Crystal record: Sc3HfZn4 (P4/mmm)

The starting structure is a calculated one from the Alexandria database (agm005948895).

Method
The DFT code relaxed the cell in r2SCAN, with the DFT code's soft PAW datasets, plane waves to 500 eV, Gaussian smearing of 0.1 eV. A copy was also relaxed with the hybrid HSE06 and PBEsol.

Computing times, on virtual CPUs of a shared AMD EPYC server
Method | k-points | One run
r2SCAN | 11×11×3 | 47 s on 1 CPU
PBEsol | 11×11×3 | 34 s on 1 CPU
r2SCAN+SOC | 11×11×3 | 74 s on 2 CPUs
HSE06 | 10×10×3 | 37 s on 8 CPUs
One run is the wall time to compute the 8-atom cell from scratch, at fixed geometry with those k-points, plus any analysis of its bands, orbitals and charges, which differs between methods.

The resistivity is only the part that phonons cause in a perfect, ordered crystal, by the Boltzmann equation with harmonic phonons and no thermal expansion. In tests, half of 74 compounds measured 1.1 to 2 times r2SCAN's value, or 1.2 to 2.1 times PBEsol's, in part from their defects. A quarter measured more, carbides often several times as much, and a few about a third less than was computed. Spin-orbit coupling is left out, and can matter with Hf: in tests with Ta, W, Re, Ir and Pt, leaving it out put the resistivity 4 to 36% low. The mean over directions is the inverse of the mean conductivity, and is near a polycrystal's value. HSE06 tends to make a metal's bands too wide and its moments too large, so a GGA is often nearer to measurement.

Structure
The crystal is tetragonal (P4/mmm). Its primitive cell in POSCAR format:
Sc3HfZn4
1.0
3.3056 0 0
0 3.3056 0
0 0 13.3475
Sc Zn Hf
3 4 1
Direct
0 0 0
0 0 0.2512
0 0 0.7488
0.5 0.5 0.1273
0.5 0.5 0.8727
0.5 0.5 0.3769
0.5 0.5 0.6231
0 0 0.5

Properties
Formation energy (eV/atom): r2SCAN gives −0.369, HSE06 gives −0.344, PBEsol gives −0.337
Volume per atom (Å³): r2SCAN gives 18.23, HSE06 gives 18.62, PBEsol gives 17.78
Resistivity from phonons at 300 K (mean over directions), in μΩ cm: r2SCAN gives 34.9, PBEsol gives 43.5
Bulk modulus (GPa): PBEsol gives 93

It has no band gap in r2SCAN, and the states at the Fermi level are mainly Sc d. It has none in HSE06 either.

Stability
At 0 K, r2SCAN finds no imaginary vibration in a supercell of 256 atoms.